MgCd2Sc6Ga3 (C2/m)

This crystal was derived from MgSc2In (P4/mmm) by replacing 66.7% of the Mg by Cd in an ordered pattern, then replacing In by Ga.

Method
We optimised the atoms and lattice with plane-wave r2SCAN, keeping the symmetry. For comparison we relaxed it with the hybrid HSE06, PBEsol and the machine-learned potential MACE-MPA-0.

Computing times, on virtual CPUs of a shared AMD EPYC server
Method | k-points | One run
r2SCAN | 5×5×4 | 68 s on 1 CPU
PBEsol | 5×5×4 | 55 s on 1 CPU
r2SCAN+SOC | 5×5×4 | 99 s on 4 CPUs
HSE06 | 5×5×4 | 91 s on 6 CPUs
MACE-MPA-0 | n/a | under 1 s on 1 CPU
One run is the wall time to compute the 12-atom cell from scratch, at fixed geometry with those k-points, plus any analysis of its bands, orbitals and charges, which differs between methods.

HSE06 tends to make a metal's bands too wide and its moments too large, so a GGA is often nearer to measurement. The density of states is a broadened average over interpolated bands, and can be 20% or more from the value at the Fermi level itself.

Structure
The crystal is monoclinic, C2/m (No. 12), with a = 9.718 Å, b = 6.859 Å, c = 7.676 Å, β = 108.2°. Its sites are Cd 4i (0.327, 0, 0.324); Mg 2a (0, 0, 0); Sc 8j (0.085, 0.255, 0.337), 4e (1/4, 1/4, 0); Ga 4i (0.161, 0, 0.671), 2b (0, 1/2, 0).

Properties
Formation energy (eV/atom): r2SCAN gives −0.459, HSE06 gives −0.447, PBEsol gives −0.442, MACE-MPA-0 gives −0.405
Volume per atom (Å³): r2SCAN gives 20.26, HSE06 gives 20.37, PBEsol gives 19.69, MACE-MPA-0 gives 20.61
Bulk modulus (GPa): r2SCAN gives 76, PBEsol gives 77, MACE-MPA-0 gives 60
Density of states within 0.4 eV of E_F (states/eV per atom): r2SCAN gives 0.65, HSE06 gives 0.51, PBEsol gives 0.72
Shear modulus (GPa): r2SCAN gives 41, PBEsol gives 41, MACE-MPA-0 gives 32
Debye temperature from elasticity (K): r2SCAN gives 350, PBEsol gives 346, MACE-MPA-0 gives 307

It has no band gap in r2SCAN, and the states at the Fermi level are mainly Sc d. It has none in HSE06 either.

Stability
At 0 K, PBEsol finds no imaginary vibration at the zone centre.